Relaxed structures: Li4GeO4

In Li4GeO4, one Ge atom in 4 was replaced by Al, V or Sb. All runs used one cell of 36 atoms, in which the atoms and the lattice relaxed.

Li4GeO4 (Cmcm), relaxed in PBEsol (VASP):
{"group": "Cmcm", "cell": {"a": 7.782, "b": 7.327, "c": 6.045}, "sites": [["Ge", "4c", 0, 0.3399, 0.25], ["Li", "8e", 0.1611, 0, 0], ["Li", "8g", 0.1481, 0.2729, 0.75], ["O", "8f", 0, 0.2039, 0.0058], ["O", "8g", 0.1956, 0.4629, 0.25]]}

Al substituting for Ge in Li4GeO4 (Cmcm), 1 in 4, spin-polarized, relaxed in PBEsol (VASP):
{"group": "Imm2", "cell": {"a": 7.817, "b": 12.013, "c": 7.337}, "sites": [["Al", "2b", 0, 0.5, 0.3358], ["Ge", "2a", 0, 0, 0.3412], ["Ge", "4d", 0, 0.251, 0.6605], ["Li", "4c", 0.148, 0.5, 0.723], ["Li", "4c", 0.1502, 0, 0.7279], ["Li", "8e", 0.1463, 0.2511, 0.2733], ["Li", "8e", 0.158, 0.124, 0.0011], ["Li", "8e", 0.1586, 0.3754, 0.0007], ["O", "4c", 0.195, 0, 0.4635], ["O", "4c", 0.1957, 0.5, 0.4588], ["O", "4d", 0, 0.1224, 0.2049], ["O", "4d", 0, 0.1283, 0.7963], ["O", "4d", 0, 0.3734, 0.7959], ["O", "4d", 0, 0.3762, 0.2041], ["O", "8e", 0.1953, 0.251, 0.5381]]}

V substituting for Ge in Li4GeO4 (Cmcm), 1 in 4, spin-polarized, relaxed in PBEsol (VASP):
{"group": "Imm2", "cell": {"a": 7.822, "b": 12.138, "c": 7.282}, "sites": [["Ge", "2a", 0, 0, 0.6602], ["Ge", "4d", 0, 0.2505, 0.3399], ["Li", "4c", 0.1462, 0, 0.2735], ["Li", "4c", 0.1482, 0.5, 0.2759], ["Li", "8e", 0.148, 0.2482, 0.7262], ["Li", "8e", 0.1594, 0.1254, 0.0009], ["Li", "8e", 0.161, 0.3751, 0.9984], ["O", "4c", 0.1956, 0, 0.5374], ["O", "4c", 0.2019, 0.5, 0.5439], ["O", "4d", 0, 0.1219, 0.7956], ["O", "4d", 0, 0.1285, 0.2047], ["O", "4d", 0, 0.3729, 0.2043], ["O", "4d", 0, 0.3742, 0.7909], ["O", "8e", 0.1962, 0.2504, 0.4616], ["V", "2b", 0, 0.5, 0.6593]]}

Sb substituting for Ge in Li4GeO4 (Cmcm), 1 in 4, spin-polarized, relaxed in PBEsol (VASP):
{"group": "Imm2", "cell": {"a": 7.985, "b": 12.171, "c": 7.308}, "sites": [["Ge", "2a", 0, 0, 0.6627], ["Ge", "4d", 0, 0.2522, 0.3425], ["Li", "4c", 0.1403, 0, 0.2728], ["Li", "4c", 0.1546, 0.5, 0.2709], ["Li", "8e", 0.1478, 0.2488, 0.7265], ["Li", "8e", 0.1518, 0.13, 0.0003], ["Li", "8e", 0.1641, 0.3751, 0.001], ["O", "4c", 0.1925, 0, 0.5395], ["O", "4c", 0.2363, 0.5, 0.5389], ["O", "4d", 0, 0.1242, 0.7922], ["O", "4d", 0, 0.1317, 0.207], ["O", "4d", 0, 0.3742, 0.8004], ["O", "4d", 0, 0.3744, 0.2064], ["O", "8e", 0.1935, 0.2516, 0.4633], ["Sb", "2b", 0, 0.5, 0.6311]]}
